Computed properties of W2Ru5Cu (Amm2)

W2Ru5Cu was modelled from W2Ru5Ir (Amm2) by replacing Ir by Cu.

Structure relaxed by r2SCAN in our DFT code. Relaxed separately: PBEsol (our DFT code).

Computing times, on virtual CPUs of a shared Intel Xeon server
Method | k-points | One run
r2SCAN (our DFT code) | 9×8×8 | 2.5 min on 2 CPUs
PBEsol (our DFT code) | 9×8×8 | 3.8 min on 1 CPU
SCAN (VASP) | 9×8×8 | not given
HSE06 (our DFT code) | 7×7×7 | 2.7 min on 6 CPUs
One run is the wall time to compute the 8-atom cell from scratch, at fixed geometry with those k-points, plus any analysis of its bands, orbitals and charges, which differs between methods.

The resistivity is only the part that phonons cause in a perfect, ordered crystal, by the Boltzmann equation with harmonic phonons and no thermal expansion. In tests, half of 74 compounds measured 1.1 to 2 times r2SCAN's value, or 1.2 to 2.1 times PBEsol's, in part from their defects. A quarter measured more, carbides often several times as much, and a few about a third less than was computed. Spin-orbit coupling is left out, and can matter with W: in tests with Ta, W, Re, Ir and Pt, leaving it out put the resistivity 4 to 36% low. The mean over directions is the inverse of the mean conductivity, and is near a polycrystal's value.

The crystal is orthorhombic, Amm2 (No. 38), with a = 4.320 Å, b = 5.470 Å, c = 9.353 Å. Its sites are Ru 2a (0, 0, 0.500), 4d (0, 0.240, 0.250), 4e (1/2, 0.252, 0.418); W 2a (0, 0, 0.000), 2b (1/2, 0, 0.670); Cu 2b (1/2, 0, 0.169).

At 0 K, r2SCAN finds no imaginary vibration in a supercell of 96 atoms.

Property | Method and value
Formation energy (eV/atom) | r2SCAN gives 0.014, PBEsol gives 0.006
Volume per atom (Å³) | r2SCAN gives 13.81, PBEsol gives 13.65
Resistivity from phonons at 300 K (mean over directions), in μΩ cm | r2SCAN gives 31.1, PBEsol gives 28.9
Bulk modulus (GPa) | PBEsol gives 320

It has no band gap in r2SCAN, and the states at the Fermi level are mainly Ru d. It has none in HSE06 either.